Computed properties of Cd8S2Se5Te (Pm)

Cd8S2Se5Te was modelled from Ge8S2Se5Te (Pm; itself made from GeSe by substitution) by replacing Ge by Cd.

The geometry is from rev-vdW-DF2 (VASP, 500 eV cutoff) under symmetry constraints.

Computing times, on virtual CPUs of a shared server
Method | k-points | One run
rev-vdW-DF2 (VASP) | 4×8×3 | 3 min on 12 CPUs
One run is the wall time to compute the 16-atom cell from scratch, at fixed geometry with those k-points, plus any analysis of its bands, orbitals and charges, which differs between methods.

An atom moved by 1.2 Å as the cell relaxed, so its bonds may not be those that it was built with. The density of states is a broadened average over interpolated bands, and can be 20% or more from the value at the Fermi level itself. The formation energy's elemental references include the S8 molecule.

Monoclinic, Pm (No. 6), with a = 8.119 Å, b = 4.015 Å, c = 11.408 Å, β = 90.3°
S 1b (0.119, 1/2, 0.1313), 1a (0.884, 0, 0.8766)
Cd 1b (0.114, 1/2, 0.8878), 1a (0.371, 0, 0.1239), 1a (0.391, 0, 0.6282), 1b (0.120, 1/2, 0.3604), 1b (0.631, 1/2, 0.8783), 1a (0.882, 0, 0.1209), 1a (0.867, 0, 0.6328), 1b (0.625, 1/2, 0.3658)
Se 1a (0.360, 0, 0.8828), 1a (0.862, 0, 0.3765), 1b (0.627, 1/2, 0.6389), 1b (0.632, 1/2, 0.1137), 1a (0.384, 0, 0.3676)
Te 1b (0.130, 1/2, 0.6145)

Method | Formation energy (eV/atom) | Volume per atom (Å³) | Density of states within 0.4 eV of E_F (states/eV per atom)
rev-vdW-DF2 | −0.478 | 23.24 | 0.16

It has no band gap in rev-vdW-DF2, and the states at the Fermi level are mainly Se p, Cd s and Te p.